Relaxed structures: Ru3P2

Superlattices of Ru3P2 and Ru3As2 were built with (0001) interfaces. Each has n planes of P and then n of As, and n was varied. Each stands free: its atoms and lattice relaxed, so the two kinds of layer share one in-plane lattice. The two pure crystals are given unstrained, in the same structure.

Ru3P2 (P-3m1), relaxed in PBEsol (VASP):
{"group": "P-3m1", "cell": {"a": 3.791, "c": 5.431}, "sites": [["P", "2d", "1/3", "2/3", 0.7721], ["Ru", "1a", 0, 0, 0], ["Ru", "2d", "1/3", "2/3", 0.3361]]}

Ru3P2 (P-3m1), relaxed in LDA (our DFT code):
{"group": "P-3m1", "cell": {"a": 3.769, "c": 5.4}, "sites": [["P", "2d", "1/3", "2/3", 0.772], ["Ru", "1a", 0, 0, 0], ["Ru", "2d", "1/3", "2/3", 0.336]]}

Ru3P2 (P-3m1), relaxed in HSE06 (our DFT code):
{"group": "P-3m1", "cell": {"a": 3.756, "c": 5.51}, "sites": [["P", "2d", "1/3", "2/3", 0.7693], ["Ru", "1a", 0, 0, 0], ["Ru", "2d", "1/3", "2/3", 0.3377]]}

Ru3AsP (P3m1), 1 + 1 superlattice, relaxed in PBEsol (VASP):
{"group": "P3m1", "cell": {"a": 3.871, "c": 5.503}, "sites": [["As", "1a", 0, 0, 0.784], ["P", "1c", "2/3", "1/3", 0.2321], ["Ru", "1a", 0, 0, 0.3271], ["Ru", "1b", "1/3", "2/3", 0.0045], ["Ru", "1c", "2/3", "1/3", 0.6523]]}

Ru3AsP (P3m1), 1 + 1 superlattice, relaxed in LDA (our DFT code):
{"group": "P3m1", "cell": {"a": 3.846, "c": 5.469}, "sites": [["As", "1a", 0, 0, 0.7837], ["P", "1c", "2/3", "1/3", 0.2322], ["Ru", "1a", 0, 0, 0.3272], ["Ru", "1b", "1/3", "2/3", 0.0042], ["Ru", "1c", "2/3", "1/3", 0.6526]]}

Ru3AsP (P3m1), 1 + 1 superlattice, relaxed in HSE06 (our DFT code):
{"group": "P3m1", "cell": {"a": 3.836, "c": 5.579}, "sites": [["As", "1a", 0, 0, 0.7819], ["P", "1c", "2/3", "1/3", 0.2362], ["Ru", "1a", 0, 0, 0.3288], ["Ru", "1b", "1/3", "2/3", 0.0027], ["Ru", "1c", "2/3", "1/3", 0.6504]]}

Ru3AsP (P-3m1), 2 + 2 superlattice, relaxed in PBEsol (VASP):
{"group": "P-3m1", "cell": {"a": 3.881, "c": 10.925}, "sites": [["As", "2d", "1/3", "2/3", 0.6136], ["P", "2d", "1/3", "2/3", 0.1094], ["Ru", "1a", 0, 0, 0], ["Ru", "1b", 0, 0, 0.5], ["Ru", "2d", "1/3", "2/3", 0.3225], ["Ru", "2d", "1/3", "2/3", 0.8409]]}

Ru3AsP (P-3m1), 2 + 2 superlattice, relaxed in LDA (our DFT code):
{"group": "P-3m1", "cell": {"a": 3.856, "c": 10.862}, "sites": [["As", "2d", "1/3", "2/3", 0.6136], ["P", "2d", "1/3", "2/3", 0.1096], ["Ru", "1a", 0, 0, 0], ["Ru", "1b", 0, 0, 0.5], ["Ru", "2d", "1/3", "2/3", 0.3228], ["Ru", "2d", "1/3", "2/3", 0.8406]]}

Ru3AsP (P-3m1), 2 + 2 superlattice, relaxed in HSE06 (our DFT code):
{"group": "P-3m1", "cell": {"a": 3.84, "c": 11.12}, "sites": [["As", "2d", "1/3", "2/3", 0.6146], ["P", "2d", "1/3", "2/3", 0.1123], ["Ru", "1a", 0, 0, 0], ["Ru", "1b", 0, 0, 0.5], ["Ru", "2d", "1/3", "2/3", 0.3232], ["Ru", "2d", "1/3", "2/3", 0.8376]]}

Ru3AsP (P3m1), 3 + 3 superlattice, relaxed in r2SCAN (our DFT code):
{"group": "P3m1", "cell": {"a": 3.874, "c": 16.759}, "sites": [["As", "1a", 0, 0, 0.2539], ["As", "1a", 0, 0, 0.5976], ["As", "1c", "2/3", "1/3", 0.4084], ["P", "1a", 0, 0, 0.9231], ["P", "1c", "2/3", "1/3", 0.0731], ["P", "1c", "2/3", "1/3", 0.7502], ["Ru", "1a", 0, 0, 0.1042], ["Ru", "1a", 0, 0, 0.4481], ["Ru", "1a", 0, 0, 0.7828], ["Ru", "1b", "1/3", "2/3", 0.3299], ["Ru", "1b", "1/3", "2/3", 0.6752], ["Ru", "1b", "1/3", "2/3", 0.9957], ["Ru", "1c", "2/3", "1/3", 0.2119], ["Ru", "1c", "2/3", "1/3", 0.557], ["Ru", "1c", "2/3", "1/3", 0.889]]}

Ru3AsP (P3m1), 3 + 3 superlattice, relaxed in PBEsol (VASP):
{"group": "P3m1", "cell": {"a": 3.88, "c": 16.405}, "sites": [["As", "1a", 0, 0, 0.255], ["As", "1a", 0, 0, 0.5991], ["As", "1c", "2/3", "1/3", 0.4071], ["P", "1a", 0, 0, 0.9253], ["P", "1c", "2/3", "1/3", 0.0706], ["P", "1c", "2/3", "1/3", 0.7483], ["Ru", "1a", 0, 0, 0.1026], ["Ru", "1a", 0, 0, 0.4475], ["Ru", "1a", 0, 0, 0.7828], ["Ru", "1b", "1/3", "2/3", 0.3295], ["Ru", "1b", "1/3", "2/3", 0.6761], ["Ru", "1b", "1/3", "2/3", 0.9957], ["Ru", "1c", "2/3", "1/3", 0.2118], ["Ru", "1c", "2/3", "1/3", 0.5583], ["Ru", "1c", "2/3", "1/3", 0.8902]]}

Ru3AsP (P3m1), 3 + 3 superlattice, relaxed in LDA (our DFT code):
{"group": "P3m1", "cell": {"a": 3.855, "c": 16.307}, "sites": [["As", "1a", 0, 0, 0.2551], ["As", "1a", 0, 0, 0.5988], ["As", "1c", "2/3", "1/3", 0.4072], ["P", "1a", 0, 0, 0.9252], ["P", "1c", "2/3", "1/3", 0.0709], ["P", "1c", "2/3", "1/3", 0.7482], ["Ru", "1a", 0, 0, 0.1029], ["Ru", "1a", 0, 0, 0.4475], ["Ru", "1a", 0, 0, 0.7826], ["Ru", "1b", "1/3", "2/3", 0.3297], ["Ru", "1b", "1/3", "2/3", 0.6758], ["Ru", "1b", "1/3", "2/3", 0.9958], ["Ru", "1c", "2/3", "1/3", 0.2121], ["Ru", "1c", "2/3", "1/3", 0.5581], ["Ru", "1c", "2/3", "1/3", 0.8902]]}

Ru3AsP (P3m1), 3 + 3 superlattice, relaxed in HSE06 (our DFT code):
{"group": "P3m1", "cell": {"a": 3.84, "c": 16.683}, "sites": [["As", "1a", 0, 0, 0.2545], ["As", "1a", 0, 0, 0.5981], ["As", "1c", "2/3", "1/3", 0.4077], ["P", "1a", 0, 0, 0.9234], ["P", "1c", "2/3", "1/3", 0.0728], ["P", "1c", "2/3", "1/3", 0.7497], ["Ru", "1a", 0, 0, 0.1052], ["Ru", "1a", 0, 0, 0.4477], ["Ru", "1a", 0, 0, 0.7826], ["Ru", "1b", "1/3", "2/3", 0.3303], ["Ru", "1b", "1/3", "2/3", 0.6738], ["Ru", "1b", "1/3", "2/3", 0.9966], ["Ru", "1c", "2/3", "1/3", 0.2127], ["Ru", "1c", "2/3", "1/3", 0.5564], ["Ru", "1c", "2/3", "1/3", 0.8885]]}

Ru3As2 (P-3m1), relaxed in r2SCAN (our DFT code):
{"group": "P-3m1", "cell": {"a": 3.959, "c": 5.63}, "sites": [["As", "2d", "1/3", "2/3", 0.7748], ["Ru", "1a", 0, 0, 0], ["Ru", "2d", "1/3", "2/3", 0.3378]]}

Ru3As2 (P-3m1), relaxed in LDA (our DFT code):
{"group": "P-3m1", "cell": {"a": 3.936, "c": 5.479}, "sites": [["As", "2d", "1/3", "2/3", 0.7796], ["Ru", "1a", 0, 0, 0], ["Ru", "2d", "1/3", "2/3", 0.3354]]}

Ru3As2 (P-3m1), relaxed in HSE06 (our DFT code):
{"group": "P-3m1", "cell": {"a": 3.925, "c": 5.602}, "sites": [["As", "2d", "1/3", "2/3", 0.7765], ["Ru", "1a", 0, 0, 0], ["Ru", "2d", "1/3", "2/3", 0.3383]]}
